Computed properties of Y4Ga2O (I4/mmm)

This crystal was modelled from Y4In2O (I4/mmm) by replacing In by Ga.

How was it computed?
PBEsol: plane-wave DFT (our DFT code), gave the structure
HSE06: hybrid DFT (our DFT code), relaxed for itself
MACE-MPA-0: machine-learned potential, relaxed for itself
r2SCAN: meta-GGA DFT (our DFT code), relaxed for itself

Computing times, on virtual CPUs of a shared AMD EPYC server
Method | k-points | One run
PBEsol (our DFT code) | 9×9×9 | 28 s on 1 CPU
r2SCAN (our DFT code) | 9×9×9 | 56 s on 1 CPU
OFR2 (VASP) | 9×9×9 | not given
HSE12 (our DFT code) | 7×7×7 | 33 s on 8 CPUs
HSE06 (our DFT code) | 7×7×7 | 35 s on 8 CPUs
MACE-MPA-0 | n/a | under 1 s on 1 CPU
One run is the wall time to compute the 7-atom cell from scratch, at fixed geometry with those k-points, plus any analysis of its bands, orbitals and charges, which differs between methods.

HSE06 tends to make a metal's bands too wide and its moments too large, so a GGA is often nearer to measurement. The density of states is a broadened average over interpolated bands, and can be 20% or more from the value at the Fermi level itself. A review of the runs doubts the density of states, as the average over energy may be far from the value at the Fermi level itself, and can even change the other way.

Where are the atoms?
data_Y4Ga2O
_symmetry_space_group_name_H-M 'I4/mmm'
_symmetry_Int_Tables_number 139
_cell_length_a 4.496
_cell_length_b 4.496
_cell_length_c 15.459
_cell_angle_alpha 90
_cell_angle_beta 90
_cell_angle_gamma 90
loop_
_atom_site_label
_atom_site_fract_x
_atom_site_fract_y
_atom_site_fract_z
O1 0 0 0
Y1 0 0.5 0
Y2 0 0 0.1746
Ga1 0 0 0.3649

What is known of its stability?
At 0 K, HSE06 finds no imaginary vibration at the zone centre.

What does the calculation predict?
Formation energy (eV/atom): PBEsol gives −1.238, HSE06 gives −1.296, MACE-MPA-0 gives −1.234, r2SCAN gives −1.342
Volume per atom (Å³): PBEsol gives 22.32, HSE06 gives 23.16, MACE-MPA-0 gives 23.15, r2SCAN gives 23.07
Bulk modulus (GPa): PBEsol gives 78, MACE-MPA-0 gives 71
Density of states at E_F (states/eV per atom): PBEsol gives 0.52, HSE06 gives 0.19, r2SCAN gives 0.33
Shear modulus (GPa): PBEsol gives 46, MACE-MPA-0 gives 37
Debye temperature from elasticity (K): PBEsol gives 342, MACE-MPA-0 gives 311
Highest phonon at Γ (cm⁻¹): PBEsol gives 483, HSE06 gives 461, MACE-MPA-0 gives 402

It has no band gap in PBEsol, and the states at the Fermi level are mainly Y d. It has none in HSE12 or HSE06 either.